Relaxed structures: UAs2

Biaxial strain was applied to UAs2 in the (100) plane. Positive strain is tensile. The atoms and the rest of the lattice relaxed, so that the only stress is the imposed one.

UAs2 (Pnma), +1.2% biaxial strain in the (100) plane, spin-polarized, relaxed in PBEsol:
{"group": "Pnma", "cell": {"a": 6.901, "b": 3.867, "c": 9.358}, "sites": [["As", "4c", 0.1017, 0.25, 0.6723], ["As", "4c", 0.1084, 0.25, 0.0476], ["U", "4c", 0.2021, 0.25, 0.3533]]}

UAs2 (Pnma), +2.4% biaxial strain in the (100) plane, spin-polarized, relaxed in PBEsol:
{"group": "Pnma", "cell": {"a": 6.795, "b": 3.913, "c": 9.469}, "sites": [["As", "4c", 0.1053, 0.25, 0.6729], ["As", "4c", 0.1109, 0.25, 0.0472], ["U", "4c", 0.201, 0.25, 0.3531]]}

UAs2 (Pnma), +3.6% biaxial strain in the (100) plane, spin-polarized, relaxed in PBEsol:
{"group": "Pnma", "cell": {"a": 6.689, "b": 3.959, "c": 9.58}, "sites": [["As", "4c", 0.1084, 0.25, 0.6742], ["As", "4c", 0.1135, 0.25, 0.0469], ["U", "4c", 0.1995, 0.25, 0.3532]]}

UAs2 (Pnma), +3.6% biaxial strain in the (100) plane, other dimensions held, spin-polarized, relaxed in PBEsol:
{"group": "Pnma", "cell": {"a": 7.011, "b": 3.959, "c": 9.58}, "sites": [["As", "4c", 0.098, 0.25, 0.6711], ["As", "4c", 0.1077, 0.25, 0.0457], ["U", "4c", 0.2063, 0.25, 0.3501]]}
